Relaxed structures: GaAlPSb

One point defect at a time was put into strained GaAlPSb: Al-on-Ga antisite; Sb vacancy; P-on-Sb antisite. The perfect cell has 36 atoms. Its lattice was held, and the atoms relaxed.

A neutral Al-on-Ga antisite in GaAlPSb (Cm), under -1.5% of biaxial strain in the (10-10) plane (on the ordered crystal's own axes), 36-atom cell, relaxed in PBEsol:
36
Lattice="6.6051 -6.039 1.1654 6.6051 6.039 1.1654 -6.6476 0 9.5608" pbc="T T T"
Sb 5.762 -4.027 2.363
Al 3.133 0 2.37
Sb 5.763 0 2.365
Sb 5.762 4.027 2.363
Al 9.735 -2.013 3.535
Al 9.735 2.013 3.535
Ga 0.139 -2.009 3.559
P 2.482 -2.012 3.574
Ga 0.139 2.009 3.559
P 2.482 2.012 3.574
Ga 6.742 0 4.729
P 9.085 0 4.74
Sb -0.863 0 4.774
Al 3.124 -2.02 5.941
Sb 5.754 -2.018 5.938
Al 3.124 2.02 5.941
Sb 5.754 2.018 5.938
Ga 0.121 -4.022 7.14
Al 0.159 0 7.137
Al 9.718 0 7.11
Ga 0.121 4.022 7.14
P 2.465 -4.026 7.151
P 2.503 0 7.15
P 2.465 4.026 7.151
Sb -0.878 -2.009 8.352
Sb -0.878 2.009 8.352
Al 3.1 -4.025 9.522
Ga -6.493 0 9.548
Al 3.11 0 9.53
Sb 5.74 0 9.515
Al 3.1 4.025 9.522
P -4.151 0 9.562
Ga 0.107 -2.014 10.715
P 2.451 -2.013 10.726
Ga 0.107 2.014 10.715
P 2.451 2.013 10.726

A neutral Sb vacancy in GaAlPSb (Cm), under -1.5% of biaxial strain in the (10-10) plane (on the ordered crystal's own axes), 36-atom cell, relaxed in PBEsol:
35
Lattice="6.6051 -6.039 1.1654 6.6051 6.039 1.1654 -6.6476 0 9.5608" pbc="T T T"
Sb 5.841 -4.17 2.273
Al 3.081 0 2.337
Sb 5.731 0 2.327
Sb 5.841 4.17 2.273
Ga 0.16 -2.049 3.567
P 2.51 -2.029 3.581
Al 9.797 -1.986 3.561
Ga 0.16 2.049 3.567
P 2.51 2.029 3.581
Al 9.797 1.986 3.561
Ga 6.675 0 4.729
Sb -0.803 0 4.764
P 9.054 0 4.759
Al 3.106 -2.067 5.975
Al 3.106 2.067 5.975
Sb 5.76 -1.991 6.084
Sb 5.76 1.991 6.084
Al 9.771 0 7.123
P 2.426 -4.089 7.179
Ga 0.097 0 7.18
P 2.485 0 7.165
P 2.426 4.089 7.179
Sb -0.784 -2.238 8.289
Sb -0.784 2.238 8.289
Ga 6.682 -1.383 8.554
Ga 6.682 1.383 8.554
Al 3.188 -4.044 9.497
P -4.149 0 9.496
Al 2.737 0 9.547
Al 3.188 4.044 9.497
Ga 0.085 -2.04 10.705
P 2.476 -2.036 10.742
Ga 0.085 2.04 10.705
P 2.476 2.036 10.742
Ga 6.684 0 11.269

A neutral P-on-Sb antisite in GaAlPSb (Cm), under -1.5% of biaxial strain in the (10-10) plane (on the ordered crystal's own axes), 36-atom cell, relaxed in PBEsol:
36
Lattice="6.6051 -6.039 1.1654 6.6051 6.039 1.1654 -6.6476 0 9.5608" pbc="T T T"
Sb 5.79 -4.024 2.328
Al 3.097 0 2.345
Sb 5.79 4.024 2.328
Sb 5.748 0 2.352
Al 9.755 -2.019 3.532
Al 9.755 2.019 3.532
Ga 0.136 -2.008 3.563
P 2.48 -2.013 3.573
Ga 0.136 2.008 3.563
P 2.48 2.013 3.573
Ga 6.718 0 4.727
P 9.08 0 4.738
Sb -0.849 0 4.796
Al 3.094 -2.028 5.952
Sb 5.735 -2.012 5.973
Al 3.094 2.028 5.952
Sb 5.735 2.012 5.973
Al 9.714 0 7.123
P 2.401 -4.05 7.167
Ga 0.175 0 7.158
P 2.528 0 7.177
P 2.401 4.05 7.167
Sb -0.86 -2.031 8.352
Ga 6.638 -1.871 8.394
Ga 6.638 1.871 8.394
Sb -0.86 2.031 8.352
Al 3.107 -4.039 9.519
P -4.225 0 9.525
Al 3.325 0 9.523
P 5.753 0 9.51
Al 3.107 4.039 9.519
Ga 0.16 -1.986 10.705
P 2.518 -1.993 10.711
Ga 0.16 1.986 10.705
P 2.518 1.993 10.711
Ga 6.62 0 11.706
